Relaxed structures: O

Biaxial strain was applied to pure O in the (0001) plane. Positive strain is tensile. The atoms and the rest of the lattice relaxed, so that the only stress is the imposed one.

O (R-3m), spin-polarized, unstable to distortion according to a learned potential, relaxed in LDA (SIESTA):
{"group": "R-3m", "cell": {"a": 3.089, "c": 10.415}, "sites": [["O", "6c", 0, 0, 0.0588]]}

O (R-3m), -2% biaxial strain in the (0001) plane, spin-polarized, relaxed in HSE06+D3 (VASP) (doubtful: two programs disagree under rVV10):
{"group": "R-3m", "cell": {"a": 3.356, "c": 11.348}, "sites": [["O", "6c", 0, 0, 0.0533]]}

O (R-3m), -2% biaxial strain in the (0001) plane, spin-polarized, relaxed in rVV10 (our DFT code) (doubtful: two programs disagree under rVV10):
{"group": "R-3m", "cell": {"a": 3.265, "c": 11.088}, "sites": [["O", "6c", 0, 0, 0.0554]]}

O (R-3m), -2% biaxial strain in the (0001) plane, spin-polarized, relaxed in r2SCAN+D3(BJ) (our DFT code) (doubtful: two programs disagree under rVV10):
{"group": "R-3m", "cell": {"a": 3.287, "c": 11.274}, "sites": [["O", "6c", 0, 0, 0.0535]]}

O (R-3m), -2% biaxial strain in the (0001) plane, spin-polarized, relaxed in LDA (SIESTA):
{"group": "R-3m", "cell": {"a": 3.027, "c": 10.494}, "sites": [["O", "6c", 0, 0, 0.0583]]}

O (R-3m), -1% biaxial strain in the (0001) plane, spin-polarized, relaxed in HSE06+D3 (VASP) (doubtful: two programs disagree under rVV10):
{"group": "R-3m", "cell": {"a": 3.39, "c": 11.305}, "sites": [["O", "6c", 0, 0, 0.0535]]}

O (R-3m), -1% biaxial strain in the (0001) plane, spin-polarized, relaxed in rVV10 (our DFT code) (doubtful: two programs disagree under rVV10):
{"group": "R-3m", "cell": {"a": 3.299, "c": 11.059}, "sites": [["O", "6c", 0, 0, 0.0556]]}

O (R-3m), -1% biaxial strain in the (0001) plane, spin-polarized, relaxed in r2SCAN+D3(BJ) (our DFT code) (doubtful: two programs disagree under rVV10):
{"group": "R-3m", "cell": {"a": 3.32, "c": 11.249}, "sites": [["O", "6c", 0, 0, 0.0536]]}

O (R-3m), -1% biaxial strain in the (0001) plane, spin-polarized, relaxed in LDA (SIESTA):
{"group": "R-3m", "cell": {"a": 3.058, "c": 10.453}, "sites": [["O", "6c", 0, 0, 0.0586]]}

O (R-3m), +1% biaxial strain in the (0001) plane, spin-polarized, relaxed in HSE06+D3 (VASP) (doubtful: two programs disagree under rVV10):
{"group": "R-3m", "cell": {"a": 3.458, "c": 11.213}, "sites": [["O", "6c", 0, 0, 0.054]]}

O (R-3m), +1% biaxial strain in the (0001) plane, spin-polarized, relaxed in rVV10 (our DFT code) (doubtful: two programs disagree under rVV10):
{"group": "R-3m", "cell": {"a": 3.365, "c": 11.01}, "sites": [["O", "6c", 0, 0, 0.0558]]}

O (R-3m), +1% biaxial strain in the (0001) plane, spin-polarized, relaxed in r2SCAN+D3(BJ) (our DFT code) (doubtful: two programs disagree under rVV10):
{"group": "R-3m", "cell": {"a": 3.387, "c": 11.204}, "sites": [["O", "6c", 0, 0, 0.0538]]}

O (R-3m), +1% biaxial strain in the (0001) plane, spin-polarized, relaxed in LDA (SIESTA):
{"group": "R-3m", "cell": {"a": 3.12, "c": 10.376}, "sites": [["O", "6c", 0, 0, 0.059]]}

O (R-3m), +2% biaxial strain in the (0001) plane, spin-polarized, relaxed in HSE06+D3 (VASP) (doubtful: two programs disagree under rVV10):
{"group": "R-3m", "cell": {"a": 3.493, "c": 11.166}, "sites": [["O", "6c", 0, 0, 0.0542]]}

O (R-3m), +2% biaxial strain in the (0001) plane, spin-polarized, relaxed in rVV10 (our DFT code) (doubtful: two programs disagree under rVV10):
{"group": "R-3m", "cell": {"a": 3.399, "c": 10.96}, "sites": [["O", "6c", 0, 0, 0.0561]]}

O (R-3m), +2% biaxial strain in the (0001) plane, spin-polarized, relaxed in r2SCAN+D3(BJ) (our DFT code) (doubtful: two programs disagree under rVV10):
{"group": "R-3m", "cell": {"a": 3.421, "c": 11.177}, "sites": [["O", "6c", 0, 0, 0.054]]}

O (R-3m), +2% biaxial strain in the (0001) plane, spin-polarized, relaxed in LDA (SIESTA):
{"group": "R-3m", "cell": {"a": 3.151, "c": 10.337}, "sites": [["O", "6c", 0, 0, 0.0593]]}

O (R-3m), +2% biaxial strain in the (0001) plane, other dimensions held, spin-polarized, relaxed in HSE06+D3 (VASP) (doubtful: two programs disagree under rVV10):
{"group": "R-3m", "cell": {"a": 3.493, "c": 11.256}, "sites": [["O", "6c", 0, 0, 0.0537]]}

O (R-3m), +2% biaxial strain in the (0001) plane, other dimensions held, spin-polarized, relaxed in rVV10 (our DFT code) (doubtful: two programs disagree under rVV10):
{"group": "R-3m", "cell": {"a": 3.399, "c": 11.026}, "sites": [["O", "6c", 0, 0, 0.0557]]}

O (R-3m), +2% biaxial strain in the (0001) plane, other dimensions held, spin-polarized, relaxed in r2SCAN+D3(BJ) (our DFT code) (doubtful: two programs disagree under rVV10):
{"group": "R-3m", "cell": {"a": 3.421, "c": 11.228}, "sites": [["O", "6c", 0, 0, 0.0537]]}

O (R-3m), +2% biaxial strain in the (0001) plane, other dimensions held, spin-polarized, relaxed in LDA (SIESTA):
{"group": "R-3m", "cell": {"a": 3.151, "c": 10.418}, "sites": [["O", "6c", 0, 0, 0.0588]]}
